Relaxed structures: CdHgSTe

Superlattices of CdHgSTe and CdHgSeTe were built with (100) interfaces. Each has n planes of S and then n of Se, and n was varied. Indices refer to the conventional cell of the ordered crystal (Pmm2). On the tetragonal axes of the simpler crystal in which Cd and Hg aren't told apart, (100) is of the type {100}. Each stands free: its atoms and lattice relaxed, so the two kinds of layer share one in-plane lattice. The two pure crystals are given unstrained, in the same structure.

Cd2Hg2SeSTe2 (Pmm2), 2 + 2 superlattice, relaxed in PBEsol (VASP):
{"group": "Pmm2", "cell": {"a": 4.428, "b": 17.725, "c": 6.216}, "sites": [["Cd", "2g", 0, 0.1265, 0.0146], ["Cd", "2g", 0, 0.3766, 0.0327], ["Hg", "1c", 0.5, 0, 0.4777], ["Hg", "1d", 0.5, 0.5, 0.4787], ["Hg", "2h", 0.5, 0.2585, 0.479], ["S", "2h", 0.5, 0.3785, 0.2445], ["Se", "2h", 0.5, 0.1287, 0.2489], ["Te", "1a", 0, 0, 0.7502], ["Te", "1b", 0, 0.5, 0.7516], ["Te", "2g", 0, 0.2538, 0.7513]]}
